Relaxed structures: Cs4As3Cl3

In Cs4As3Cl3, a fraction x of the As atoms was replaced by Bi. Every composition used one cell of 10 atoms with 3 of these sites, and the atoms and the lattice relaxed.

Cs4As3Cl3 (Cm), relaxed in r2SCAN (VASP):
{"group": "Cm", "cell": {"a": 10.343, "b": 9.021, "c": 9.515, "beta": 107.97}, "sites": [["As", "2a", 0.2782, 0.5, 0.2445], ["As", "4b", 0.3076, 0.3509, 0.4455], ["Cl", "2a", 0.2364, 0, 0.2487], ["Cl", "4b", 0.1657, 0.2548, 0.8354], ["Cs", "2a", 0.0307, 0.5, 0.548], ["Cs", "2a", 0.1429, 0, 0.5552], ["Cs", "2a", 0.4146, 0, 0.0121], ["Cs", "2a", 0.4505, 0.5, 0.9278]]}

Cs4As3Cl3 (Cm), relaxed in optB88-vdW (CP2K):
{"group": "Cm", "cell": {"a": 10.219, "b": 8.92, "c": 9.384, "beta": 109.04}, "sites": [["As", "2a", 0.2939, 0.5, 0.2319], ["As", "4b", 0.3022, 0.3445, 0.435], ["Cl", "2a", 0.2255, 0, 0.2497], ["Cl", "4b", 0.166, 0.2579, 0.8427], ["Cs", "2a", 0.0302, 0.5, 0.5481], ["Cs", "2a", 0.1437, 0, 0.5642], ["Cs", "2a", 0.4222, 0, 0.0293], ["Cs", "2a", 0.448, 0.5, 0.9193]]}

Cs4Bi2AsCl3 (Cm), unstable to distortion according to a learned potential, relaxed in PBEsol (GPAW):
{"group": "Cm", "cell": {"a": 11.742, "b": 9.719, "c": 9.267, "beta": 119.23}, "sites": [["As", "2a", 0.2571, 0, 0.8447], ["Bi", "4b", 0.2488, 0.1674, 0.6209], ["Cl", "2a", 0.258, 0.5, 0.6867], ["Cl", "4b", 0.2459, 0.2625, 0.1841], ["Cs", "2a", 0.0362, 0, 0.06], ["Cs", "2a", 0.1012, 0.5, 0.8956], ["Cs", "2a", 0.4033, 0.5, 0.4646], ["Cs", "2a", 0.455, 0, 0.3404]]}

Cs4Bi3Cl3 (Cm), unstable to distortion according to a learned potential, relaxed in PBEsol (GPAW):
{"group": "Cm", "cell": {"a": 11.695, "b": 9.537, "c": 9.526, "beta": 119.1}, "sites": [["Bi", "2a", 0.2415, 0, 0.8463], ["Bi", "4b", 0.2441, 0.1567, 0.5829], ["Cl", "2a", 0.2688, 0.5, 0.7133], ["Cl", "4b", 0.2593, 0.2551, 0.1759], ["Cs", "2a", 0.029, 0, 0.0871], ["Cs", "2a", 0.1028, 0.5, 0.9037], ["Cs", "2a", 0.3818, 0.5, 0.4601], ["Cs", "2a", 0.4693, 0, 0.3737]]}

Cs4Bi3Cl3 (Cm), unstable to distortion according to a learned potential, relaxed in optB88-vdW (CP2K):
{"group": "Cm", "cell": {"a": 11.62, "b": 9.621, "c": 9.651, "beta": 118.13}, "sites": [["Bi", "2a", 0.2378, 0, 0.8468], ["Bi", "4b", 0.2459, 0.1572, 0.5824], ["Cl", "2a", 0.2707, 0.5, 0.7158], ["Cl", "4b", 0.2596, 0.2575, 0.1768], ["Cs", "2a", 0.0208, 0, 0.0914], ["Cs", "2a", 0.1006, 0.5, 0.9038], ["Cs", "2a", 0.3837, 0.5, 0.4612], ["Cs", "2a", 0.4753, 0, 0.3647]]}
